Relaxed structures: Be26AsTe27

A second As atom was put on Be sites at different distances from the first, in As-doped BeTe. All runs used one cell of 54 atoms, in which the atoms and the lattice relaxed.

Be26AsTe27 (F-43m), spin-polarized, relaxed in r2SCAN:
{"group": "F-43m", "cell": {"a": 17.078}, "sites": [["As", "4a", 0, 0, 0], ["Be", "16e", 0.1665, 0.1665, 0.3335], ["Be", "16e", 0.1666, 0.1666, 0.6666], ["Be", "24f", 0, 0, 0.3334], ["Be", "48h", 0.0006, 0.1685, 0.8315], ["Te", "4d", 0.25, 0.25, 0.75], ["Te", "16e", 0.0833, 0.0833, 0.4167], ["Te", "16e", 0.0937, 0.0937, 0.0937], ["Te", "24g", 0.0833, 0.25, 0.25], ["Te", "48h", 0.0833, 0.0833, 0.75]]}

Be26AsTe27 (F-43m), spin-polarized, relaxed in PBEsol:
{"group": "F-43m", "cell": {"a": 16.913}, "sites": [["As", "4a", 0, 0, 0], ["Be", "16e", 0.1664, 0.1664, 0.3336], ["Be", "16e", 0.1666, 0.1666, 0.6666], ["Be", "24f", 0, 0, 0.3335], ["Be", "48h", 0.001, 0.1686, 0.8314], ["Te", "4d", 0.25, 0.25, 0.75], ["Te", "16e", 0.0833, 0.0833, 0.4167], ["Te", "16e", 0.0938, 0.0938, 0.0938], ["Te", "24g", 0.0834, 0.25, 0.25], ["Te", "48h", 0.0833, 0.0833, 0.7499]]}

Be25As2Te27 (Imm2), close pair, relaxed in r2SCAN:
{"group": "Imm2", "cell": {"a": 12.075, "b": 12.145, "c": 17.286}, "sites": [["As", "4c", 0.1091, 0, 0.1525], ["Be", "2b", 0, 0.5, 0.3355], ["Be", "2b", 0, 0.5, 0.6734], ["Be", "2b", 0, 0.5, 0.9975], ["Be", "4c", 0.1664, 0, 0.5019], ["Be", "4c", 0.1668, 0, 0.8324], ["Be", "4d", 0, 0.1671, 0.6668], ["Be", "4d", 0, 0.1766, 0.9902], ["Be", "4d", 0, 0.1797, 0.3459], ["Be", "8e", 0.1639, 0.3343, 0.5012], ["Be", "8e", 0.1661, 0.3374, 0.1684], ["Be", "8e", 0.1671, 0.3379, 0.8305], ["Te", "2a", 0, 0, 0.2903], ["Te", "2a", 0, 0, 0.5845], ["Te", "2a", 0, 0, 0.9155], ["Te", "4c", 0.1649, 0.5, 0.084], ["Te", "4c", 0.1672, 0.5, 0.7499], ["Te", "4c", 0.1674, 0.5, 0.4181], ["Te", "4d", 0, 0.3334, 0.2524], ["Te", "4d", 0, 0.335, 0.5858], ["Te", "4d", 0, 0.3382, 0.9106], ["Te", "8e", 0.163, 0.1885, 0.0726], ["Te", "8e", 0.1672, 0.1673, 0.75], ["Te", "8e", 0.1699, 0.1692, 0.4204]]}

Be25As2Te27 (Imm2), close pair, relaxed in PBEsol:
{"group": "Imm2", "cell": {"a": 11.956, "b": 12.029, "c": 17.107}, "sites": [["As", "4c", 0.1104, 0, 0.1525], ["Be", "2b", 0, 0.5, 0.3355], ["Be", "2b", 0, 0.5, 0.673], ["Be", "2b", 0, 0.5, 0.9973], ["Be", "4c", 0.1665, 0, 0.5017], ["Be", "4c", 0.1667, 0, 0.8326], ["Be", "4d", 0, 0.167, 0.6669], ["Be", "4d", 0, 0.1761, 0.9903], ["Be", "4d", 0, 0.1806, 0.3459], ["Be", "8e", 0.1639, 0.3345, 0.5014], ["Be", "8e", 0.1661, 0.3376, 0.1686], ["Be", "8e", 0.1677, 0.3376, 0.8304], ["Te", "2a", 0, 0, 0.2913], ["Te", "2a", 0, 0, 0.5844], ["Te", "2a", 0, 0, 0.9159], ["Te", "4c", 0.1648, 0.5, 0.0837], ["Te", "4c", 0.1674, 0.5, 0.4181], ["Te", "4c", 0.1686, 0.5, 0.749], ["Te", "4d", 0, 0.3338, 0.2523], ["Te", "4d", 0, 0.3352, 0.5861], ["Te", "4d", 0, 0.3383, 0.9101], ["Te", "8e", 0.1633, 0.1896, 0.0725], ["Te", "8e", 0.1671, 0.1672, 0.7502], ["Te", "8e", 0.1703, 0.1693, 0.4204]]}

Be25As2Te27 (Imm2), middle pair, relaxed in r2SCAN:
{"group": "Imm2", "cell": {"a": 12.173, "b": 12.174, "c": 17.105}, "sites": [["As", "2a", 0, 0, 0.0006], ["As", "2a", 0, 0, 0.3329], ["Be", "2a", 0, 0, 0.6667], ["Be", "4c", 0.1622, 0.5, 0.5009], ["Be", "4c", 0.1627, 0.5, 0.834], ["Be", "4c", 0.1677, 0.5, 0.166], ["Be", "4d", 0, 0.3323, 0.6673], ["Be", "4d", 0, 0.3374, 0.9993], ["Be", "4d", 0, 0.3378, 0.3324], ["Be", "8e", 0.1682, 0.1685, 0.832], ["Be", "8e", 0.1685, 0.1682, 0.5013], ["Be", "8e", 0.1705, 0.1705, 0.1667], ["Te", "2b", 0, 0.5, 0.0832], ["Te", "2b", 0, 0.5, 0.4167], ["Te", "2b", 0, 0.5, 0.7501], ["Te", "4c", 0.1658, 0, 0.5826], ["Te", "4c", 0.1874, 0, 0.2402], ["Te", "4c", 0.1883, 0, 0.9077], ["Te", "4d", 0, 0.1658, 0.7507], ["Te", "4d", 0, 0.1875, 0.0931], ["Te", "4d", 0, 0.1883, 0.4256], ["Te", "8e", 0.1664, 0.3329, 0.5834], ["Te", "8e", 0.1668, 0.3332, 0.9167], ["Te", "8e", 0.1672, 0.3336, 0.2499]]}

Be25As2Te27 (Imm2), middle pair, relaxed in PBEsol:
{"group": "Imm2", "cell": {"a": 12.055, "b": 12.055, "c": 16.938}, "sites": [["As", "2a", 0, 0, 0.0001], ["As", "2a", 0, 0, 0.3332], ["Be", "2a", 0, 0, 0.6667], ["Be", "4c", 0.1622, 0.5, 0.832], ["Be", "4c", 0.1626, 0.5, 0.499], ["Be", "4c", 0.1677, 0.5, 0.1673], ["Be", "4d", 0, 0.3323, 0.666], ["Be", "4d", 0, 0.3374, 0.3344], ["Be", "4d", 0, 0.3378, 0.0014], ["Be", "8e", 0.1677, 0.1688, 0.5014], ["Be", "8e", 0.1688, 0.1677, 0.832], ["Be", "8e", 0.1705, 0.1705, 0.1667], ["Te", "2b", 0, 0.5, 0.2501], ["Te", "2b", 0, 0.5, 0.5833], ["Te", "2b", 0, 0.5, 0.9167], ["Te", "4c", 0.1658, 0, 0.7506], ["Te", "4c", 0.1877, 0, 0.0932], ["Te", "4c", 0.1886, 0, 0.4258], ["Te", "4d", 0, 0.1658, 0.5827], ["Te", "4d", 0, 0.1878, 0.2402], ["Te", "4d", 0, 0.1886, 0.9075], ["Te", "8e", 0.1663, 0.3328, 0.7499], ["Te", "8e", 0.1669, 0.3332, 0.4167], ["Te", "8e", 0.1672, 0.3337, 0.0834]]}

Be25As2Te27 (R3m), far pair, relaxed in r2SCAN:
{"group": "R3m", "cell": {"a": 12.117, "c": 29.908}, "sites": [["As", "3a", 0, 0, 0.0094], ["As", "3a", 0, 0, 0.6729], ["Be", "3a", 0, 0, 0.333], ["Be", "9b", 0.1099, 0.5549, 0.5539], ["Be", "9b", 0.11, 0.555, 0.2203], ["Be", "9b", 0.11, 0.555, 0.8889], ["Be", "9b", 0.2193, 0.4385, 0.4454], ["Be", "9b", 0.2194, 0.4387, 0.7797], ["Be", "9b", 0.222, 0.4441, 0.1106], ["Be", "18c", 0.0027, 0.3358, 0.9993], ["Te", "3a", 0, 0, 0.0979], ["Te", "3a", 0, 0, 0.4161], ["Te", "3a", 0, 0, 0.762], ["Te", "9b", 0.0858, 0.5429, 0.3012], ["Te", "9b", 0.0893, 0.5447, 0.6347], ["Te", "9b", 0.1104, 0.5552, 0.972], ["Te", "9b", 0.2217, 0.4434, 0.8615], ["Te", "9b", 0.2218, 0.4435, 0.5273], ["Te", "9b", 0.2222, 0.4444, 0.1936], ["Te", "18c", 0.0008, 0.3338, 0.7492]]}

Be25As2Te27 (R3m), far pair, relaxed in PBEsol:
{"group": "R3m", "cell": {"a": 11.997, "c": 29.612}, "sites": [["As", "3a", 0, 0, 0.0081], ["As", "3a", 0, 0, 0.6721], ["Be", "3a", 0, 0, 0.3331], ["Be", "9b", 0.1101, 0.5551, 0.889], ["Be", "9b", 0.1103, 0.5552, 0.5537], ["Be", "9b", 0.1105, 0.5553, 0.2202], ["Be", "9b", 0.2192, 0.4385, 0.4452], ["Be", "9b", 0.2193, 0.4386, 0.7796], ["Be", "9b", 0.2221, 0.4442, 0.1107], ["Be", "18c", 0.0005, 0.331, 0.3331], ["Te", "3a", 0, 0, 0.098], ["Te", "3a", 0, 0, 0.4162], ["Te", "3a", 0, 0, 0.7622], ["Te", "9b", 0.0854, 0.5427, 0.3011], ["Te", "9b", 0.0888, 0.5444, 0.6348], ["Te", "9b", 0.1105, 0.5552, 0.972], ["Te", "9b", 0.2217, 0.4434, 0.5273], ["Te", "9b", 0.2218, 0.4435, 0.8616], ["Te", "9b", 0.2221, 0.4442, 0.1936], ["Te", "18c", 0.0007, 0.3339, 0.7493]]}
